Relaxed structures: Pt2CuAl

In Pt2CuAl, one Cu atom in 8 was replaced by Ga, Ge or In. All runs used one cell of 32 atoms, in which the atoms and the lattice relaxed.

Ga substituting for Cu in Pt2CuAl (P4/mmm), 1 in 8, relaxed in r2SCAN:
{"group": "I4/mmm", "cell": {"a": 7.94, "c": 14.054}, "sites": [["Al", "8f", 0.25, 0.25, 0.25], ["Al", "8h", 0.2414, 0.2414, 0.5], ["Cu", "2b", 0, 0, 0.5], ["Cu", "4c", 0, 0.5, 0], ["Cu", "4d", 0, 0.5, 0.25], ["Cu", "4e", 0, 0, 0.2491], ["Ga", "2a", 0, 0, 0], ["Pt", "16n", 0, 0.2501, 0.1227], ["Pt", "16n", 0, 0.2503, 0.3734]]}

Ga substituting for Cu in Pt2CuAl (P4/mmm), 1 in 8, relaxed in PBEsol:
{"group": "I4/mmm", "cell": {"a": 7.891, "c": 14.087}, "sites": [["Al", "8f", 0.25, 0.25, 0.25], ["Al", "8h", 0.2413, 0.2413, 0.5], ["Cu", "2b", 0, 0, 0.5], ["Cu", "4c", 0, 0.5, 0], ["Cu", "4d", 0, 0.5, 0.25], ["Cu", "4e", 0, 0, 0.249], ["Ga", "2a", 0, 0, 0], ["Pt", "16n", 0, 0.2502, 0.1228], ["Pt", "16n", 0, 0.2503, 0.3734]]}

Ga substituting for Cu in Pt2CuAl (P4/mmm), 1 in 8, relaxed in r2SCAN+D3(BJ)-ATM:
{"group": "I4/mmm", "cell": {"a": 7.922, "c": 14.018}, "sites": [["Al", "8f", 0.25, 0.25, 0.25], ["Al", "8h", 0.2415, 0.2415, 0.5], ["Cu", "2b", 0, 0, 0.5], ["Cu", "4c", 0, 0.5, 0], ["Cu", "4d", 0, 0.5, 0.25], ["Cu", "4e", 0, 0, 0.2491], ["Ga", "2a", 0, 0, 0], ["Pt", "16n", 0, 0.2501, 0.1227], ["Pt", "16n", 0, 0.2503, 0.3734]]}

Ga substituting for Cu in Pt2CuAl (P4/mmm), 1 in 8, relaxed in HSEsol:
{"group": "I4/mmm", "cell": {"a": 7.888, "c": 13.934}, "sites": [["Al", "8f", 0.25, 0.25, 0.25], ["Al", "8h", 0.241, 0.241, 0.5], ["Cu", "2b", 0, 0, 0.5], ["Cu", "4c", 0, 0.5, 0], ["Cu", "4d", 0, 0.5, 0.25], ["Cu", "4e", 0, 0, 0.249], ["Ga", "2a", 0, 0, 0], ["Pt", "16n", 0, 0.2498, 0.1224], ["Pt", "16n", 0, 0.2503, 0.3734]]}

Ga substituting for Cu in Pt2CuAl (P4/mmm), 1 in 8, relaxed in HSE06:
{"group": "I4/mmm", "cell": {"a": 7.956, "c": 14.017}, "sites": [["Al", "8f", 0.25, 0.25, 0.25], ["Al", "8h", 0.241, 0.241, 0.5], ["Cu", "2b", 0, 0, 0.5], ["Cu", "4c", 0, 0.5, 0], ["Cu", "4d", 0, 0.5, 0.25], ["Cu", "4e", 0, 0, 0.2491], ["Ga", "2a", 0, 0, 0], ["Pt", "16n", 0, 0.2497, 0.1223], ["Pt", "16n", 0, 0.2504, 0.3734]]}

Ge substituting for Cu in Pt2CuAl (P4/mmm), 1 in 8, relaxed in r2SCAN:
{"group": "I4/mmm", "cell": {"a": 7.926, "c": 14.133}, "sites": [["Al", "8f", 0.25, 0.25, 0.25], ["Al", "8h", 0.2382, 0.2382, 0.5], ["Cu", "2b", 0, 0, 0.5], ["Cu", "4c", 0, 0.5, 0], ["Cu", "4d", 0, 0.5, 0.25], ["Cu", "4e", 0, 0, 0.2492], ["Ge", "2a", 0, 0, 0], ["Pt", "16n", 0, 0.2495, 0.1216], ["Pt", "16n", 0, 0.2507, 0.3729]]}

Ge substituting for Cu in Pt2CuAl (P4/mmm), 1 in 8, relaxed in PBEsol:
{"group": "I4/mmm", "cell": {"a": 7.882, "c": 14.149}, "sites": [["Al", "8f", 0.25, 0.25, 0.25], ["Al", "8h", 0.2381, 0.2381, 0.5], ["Cu", "2b", 0, 0, 0.5], ["Cu", "4c", 0, 0.5, 0], ["Cu", "4d", 0, 0.5, 0.25], ["Cu", "4e", 0, 0, 0.2489], ["Ge", "2a", 0, 0, 0], ["Pt", "16n", 0, 0.2498, 0.1217], ["Pt", "16n", 0, 0.2506, 0.3728]]}

Ge substituting for Cu in Pt2CuAl (P4/mmm), 1 in 8, relaxed in r2SCAN+D3(BJ)-ATM:
{"group": "I4/mmm", "cell": {"a": 7.909, "c": 14.094}, "sites": [["Al", "8f", 0.25, 0.25, 0.25], ["Al", "8h", 0.2383, 0.2383, 0.5], ["Cu", "2b", 0, 0, 0.5], ["Cu", "4c", 0, 0.5, 0], ["Cu", "4d", 0, 0.5, 0.25], ["Cu", "4e", 0, 0, 0.2492], ["Ge", "2a", 0, 0, 0], ["Pt", "16n", 0, 0.2496, 0.1217], ["Pt", "16n", 0, 0.2506, 0.3729]]}

Ge substituting for Cu in Pt2CuAl (P4/mmm), 1 in 8, relaxed in HSEsol:
{"group": "I4/mmm", "cell": {"a": 7.873, "c": 14.011}, "sites": [["Al", "8f", 0.25, 0.25, 0.25], ["Al", "8h", 0.2378, 0.2378, 0.5], ["Cu", "2b", 0, 0, 0.5], ["Cu", "4c", 0, 0.5, 0], ["Cu", "4d", 0, 0.5, 0.25], ["Cu", "4e", 0, 0, 0.249], ["Ge", "2a", 0, 0, 0], ["Pt", "16n", 0, 0.2492, 0.1211], ["Pt", "16n", 0, 0.2507, 0.3728]]}

Ge substituting for Cu in Pt2CuAl (P4/mmm), 1 in 8, relaxed in HSE06:
{"group": "I4/mmm", "cell": {"a": 7.941, "c": 14.092}, "sites": [["Al", "8f", 0.25, 0.25, 0.25], ["Al", "8h", 0.2377, 0.2377, 0.5], ["Cu", "2b", 0, 0, 0.5], ["Cu", "4c", 0, 0.5, 0], ["Cu", "4d", 0, 0.5, 0.25], ["Cu", "4e", 0, 0, 0.2491], ["Ge", "2a", 0, 0, 0], ["Pt", "16n", 0, 0.2489, 0.1209], ["Pt", "16n", 0, 0.2508, 0.3728]]}

In substituting for Cu in Pt2CuAl (P4/mmm), 1 in 8, relaxed in r2SCAN:
{"group": "I4/mmm", "cell": {"a": 7.972, "c": 14.146}, "sites": [["Al", "8f", 0.25, 0.25, 0.25], ["Al", "8h", 0.2386, 0.2386, 0.5], ["Cu", "2b", 0, 0, 0.5], ["Cu", "4c", 0, 0.5, 0], ["Cu", "4d", 0, 0.5, 0.25], ["Cu", "4e", 0, 0, 0.2494], ["In", "2a", 0, 0, 0], ["Pt", "16n", 0, 0.2495, 0.3736], ["Pt", "16n", 0, 0.2544, 0.1271]]}

In substituting for Cu in Pt2CuAl (P4/mmm), 1 in 8, relaxed in PBEsol:
{"group": "I4/mmm", "cell": {"a": 7.919, "c": 14.183}, "sites": [["Al", "8f", 0.25, 0.25, 0.25], ["Al", "8h", 0.2387, 0.2387, 0.5], ["Cu", "2b", 0, 0, 0.5], ["Cu", "4c", 0, 0.5, 0], ["Cu", "4d", 0, 0.5, 0.25], ["Cu", "4e", 0, 0, 0.2494], ["In", "2a", 0, 0, 0], ["Pt", "16n", 0, 0.2495, 0.3736], ["Pt", "16n", 0, 0.2544, 0.1269]]}

In substituting for Cu in Pt2CuAl (P4/mmm), 1 in 8, relaxed in r2SCAN+D3(BJ)-ATM:
{"group": "I4/mmm", "cell": {"a": 7.953, "c": 14.11}, "sites": [["Al", "8f", 0.25, 0.25, 0.25], ["Al", "8h", 0.2388, 0.2388, 0.5], ["Cu", "2b", 0, 0, 0.5], ["Cu", "4c", 0, 0.5, 0], ["Cu", "4d", 0, 0.5, 0.25], ["Cu", "4e", 0, 0, 0.2494], ["In", "2a", 0, 0, 0], ["Pt", "16n", 0, 0.2495, 0.3735], ["Pt", "16n", 0, 0.2544, 0.1271]]}

In substituting for Cu in Pt2CuAl (P4/mmm), 1 in 8, relaxed in HSEsol:
{"group": "I4/mmm", "cell": {"a": 7.918, "c": 14.023}, "sites": [["Al", "8f", 0.25, 0.25, 0.25], ["Al", "8h", 0.2384, 0.2384, 0.5], ["Cu", "2b", 0, 0, 0.5], ["Cu", "4c", 0, 0.5, 0], ["Cu", "4d", 0, 0.5, 0.25], ["Cu", "4e", 0, 0, 0.2493], ["In", "2a", 0, 0, 0], ["Pt", "16n", 0, 0.2496, 0.3734], ["Pt", "16n", 0, 0.2541, 0.1267]]}

In substituting for Cu in Pt2CuAl (P4/mmm), 1 in 8, relaxed in HSE06:
{"group": "I4/mmm", "cell": {"a": 7.987, "c": 14.108}, "sites": [["Al", "8f", 0.25, 0.25, 0.25], ["Al", "8h", 0.2382, 0.2382, 0.5], ["Cu", "2b", 0, 0, 0.5], ["Cu", "4c", 0, 0.5, 0], ["Cu", "4d", 0, 0.5, 0.25], ["Cu", "4e", 0, 0, 0.2495], ["In", "2a", 0, 0, 0], ["Pt", "16n", 0, 0.2497, 0.3735], ["Pt", "16n", 0, 0.2539, 0.1268]]}
